Crystal record: La4Mn3CoSi4 (Pmm2)

La4Mn3CoSi4 was modelled from La4Mn3FeSi4 (Pmm2; itself made from LaMnSi by substitution) by replacing Fe by Co.

How was it computed?
VASP relaxed the cell in PBEsol, with PBE PAW potentials (Si, Mn_pv, Co, La), a 500 eV cutoff, Gaussian smearing of 0.1 eV. A copy was also relaxed with the machine-learned potential MACE-MPA-0.

Computing times, on virtual CPUs of a shared server
Method | k-points | One run
PBEsol (VASP) | 7×4×4 | 5.3 min on 16 CPUs
MACE-MPA-0 | n/a | under 1 s on 1 CPU
One run is the wall time to compute the 12-atom cell from scratch, at fixed geometry with those k-points, plus any analysis of its bands, orbitals and charges, which differs between methods.

The density of states is a broadened average over interpolated bands, and can be 20% or more from the value at the Fermi level itself. The formation energy's elemental references include antiferromagnetic fcc Mn. The spins were started parallel, and another order may lie lower.

Where are the atoms?
The crystal is orthorhombic (Pmm2). Its primitive cell in POSCAR format:
La4Mn3CoSi4
1.0
4.0458 0 0
0 8.1013 0
0 0 7.1329
Si Mn Co La
4 3 1 4
Direct
0.5 0 0.1763
0 0.2537 0.8324
0.5 0.5 0.1582
0 0.7463 0.8324
0 0 0.0016
0.5 0.2453 0.0009
0.5 0.7547 0.0009
0 0.5 0.9989
0.5 0 0.683
0 0.2545 0.3171
0.5 0.5 0.6811
0 0.7455 0.3171

What does the calculation predict?
Property | PBEsol | MACE-MPA-0
Formation energy (eV/atom) | −0.571 | −0.571
Spin moment per atom (μB) | 0.33 | n/a
Volume per atom (Å³) | 19.48 | 20.98
Bulk modulus (GPa) | n/a | 45
Density of states within 0.4 eV of E_F (states/eV per atom) | 0.91 | n/a

It has no band gap in PBEsol, and the states at the Fermi level are mainly Mn d and La d. PBEsol in the program GPAW has no result, as it didn't converge within the allowed steps.

What is known of its stability?
At 0 K, MACE-MPA-0 finds no imaginary vibration in a supercell of 24 atoms.